Relaxed structures: Cd2ZnS2Se

Films of Cd2ZnS2Se with (11-20) faces were cut to different thicknesses. Each has the bulk's composition, and bare surfaces. Indices refer to the conventional cell of the ordered crystal (P3m1). The in-plane lattice was held at the bulk's, and all atoms relaxed.

Cd2ZnS2Se (P3m1), relaxed in AM05 (SIESTA):
{"group": "P3m1", "cell": {"a": 4.107, "c": 10.049}, "sites": [["Cd", "1b", "1/3", "2/3", 0.3338], ["Cd", "1c", "2/3", "1/3", 0.6735], ["S", "1a", 0, 0, 0.7593], ["S", "1c", "2/3", "1/3", 0.4215], ["Se", "1b", "1/3", "2/3", 0.0702], ["Zn", "1a", 0, 0, 0.9917]]}

The (11-20) surface of Cd2ZnS2Se (P3m1), 4.1 Å film, relaxed in PBE (Quantum ESPRESSO):
12
Lattice="10.175 0 0 0 7.1812 0 0 0 15.073" pbc="T T F"
S 2.305 3.717 6.326
S 5.762 6.174 6.304
Se 9.353 1.404 6.364
Cd 6.912 1.018 7.223
Zn 0.203 3.452 7.189
Cd 3.446 5.779 7.154
Cd 3.446 2.188 7.919
Cd 6.912 4.609 7.85
Zn 0.203 7.042 7.885
S 2.305 0.126 8.747
Se 9.353 4.994 8.709
S 5.762 2.584 8.769

The (11-20) surface of Cd2ZnS2Se (P3m1), 4.1 Å film, relaxed in AM05 (SIESTA):
12
Lattice="10.0492 0 0 0 7.1139 0 0 0 15.073" pbc="T T F"
Se 9.225 1.378 6.332
S 2.29 3.707 6.299
S 5.684 6.123 6.294
Zn 0.209 3.409 7.204
Cd 3.407 5.729 7.209
Cd 6.821 0.995 7.267
Cd 6.821 4.552 7.806
Cd 3.407 2.172 7.864
Zn 0.209 6.966 7.869
Se 9.225 4.935 8.741
S 2.29 0.15 8.774
S 5.684 2.566 8.779

The (11-20) surface of Cd2ZnS2Se (P3m1), 6.2 Å film, relaxed in PBE (Quantum ESPRESSO):
18
Lattice="10.175 0 0 0 7.1812 0 0 0 17.1461" pbc="T T F"
S 5.877 6.008 6.339
Se 9.473 1.245 6.409
S 2.388 3.596 6.357
Cd 3.45 5.794 6.825
Cd 6.921 1.025 6.858
Zn 0.206 3.413 6.969
S 2.362 0.105 8.573
Zn 10.163 0.204 8.573
Cd 3.199 2.542 8.573
S 5.783 2.523 8.573
Cd 6.634 4.958 8.573
Se 9.35 4.955 8.573
Zn 0.206 3.413 10.177
Cd 6.921 1.025 10.288
Cd 3.45 5.794 10.321
Se 9.473 1.245 10.737
S 2.388 3.596 10.789
S 5.877 6.008 10.807

The (11-20) surface of Cd2ZnS2Se (P3m1), 6.2 Å film, relaxed in AM05 (SIESTA):
18
Lattice="10.0492 0 0 0 7.1139 0 0 0 17.1461" pbc="T T F"
S 5.814 5.937 6.345
Se 9.351 1.214 6.402
S 2.391 3.548 6.359
Cd 6.818 1.009 6.901
Cd 3.41 5.737 6.868
Zn 0.213 3.379 6.99
S 2.339 0.122 8.573
Zn 10.025 0.215 8.573
Cd 3.144 2.544 8.573
S 5.704 2.519 8.573
Cd 6.529 4.938 8.573
Se 9.221 4.924 8.573
Cd 6.818 1.009 10.245
Zn 0.213 3.379 10.157
Cd 3.41 5.737 10.278
Se 9.351 1.214 10.744
S 2.391 3.548 10.787
S 5.814 5.937 10.801

The (11-20) surface of Cd2ZnS2Se (P3m1), 8.3 Å film, relaxed in PBE (Quantum ESPRESSO):
24
Lattice="10.175 0 0 0 7.1812 0 0 0 19.2191" pbc="T T F"
S 2.373 3.613 6.31
S 5.863 6.026 6.281
Se 9.478 1.244 6.403
Cd 3.472 5.762 6.93
Cd 6.955 0.973 6.993
Zn 0.231 3.383 7.058
Cd 3.262 2.466 8.389
Cd 6.702 4.872 8.374
Zn 0.035 0.115 8.461
S 2.389 0.068 8.647
Se 9.384 4.906 8.649
S 5.819 2.479 8.657
Se 9.384 1.315 10.57
S 2.389 3.658 10.572
S 5.819 6.069 10.562
Cd 6.702 1.281 10.845
Zn 0.035 3.706 10.758
Cd 3.262 6.056 10.83
Cd 6.955 4.563 12.226
Zn 0.231 6.973 12.161
Cd 3.472 2.172 12.289
Se 9.478 4.834 12.816
S 2.373 0.022 12.909
S 5.863 2.436 12.938

The (11-20) surface of Cd2ZnS2Se (P3m1), 8.3 Å film, relaxed in AM05 (SIESTA):
24
Lattice="10.0492 0 0 0 7.1139 0 0 0 19.2191" pbc="T T F"
S 2.37 3.58 6.32
S 5.794 5.964 6.301
Se 9.351 1.224 6.388
Cd 3.439 5.701 7.016
Cd 6.867 0.942 7.084
Zn 0.242 3.345 7.107
Zn 0.027 0.121 8.445
Cd 3.215 2.453 8.386
Cd 6.606 4.823 8.372
S 2.363 0.084 8.687
S 5.74 2.463 8.701
Se 9.254 4.872 8.688
Se 9.254 1.315 10.531
S 2.363 3.641 10.532
S 5.74 6.02 10.518
Cd 6.606 1.266 10.848
Zn 0.027 3.678 10.774
Cd 3.215 6.01 10.834
Cd 6.867 4.499 12.135
Zn 0.242 6.902 12.112
Cd 3.439 2.144 12.203
Se 9.351 4.781 12.831
S 2.37 0.023 12.899
S 5.794 2.407 12.918
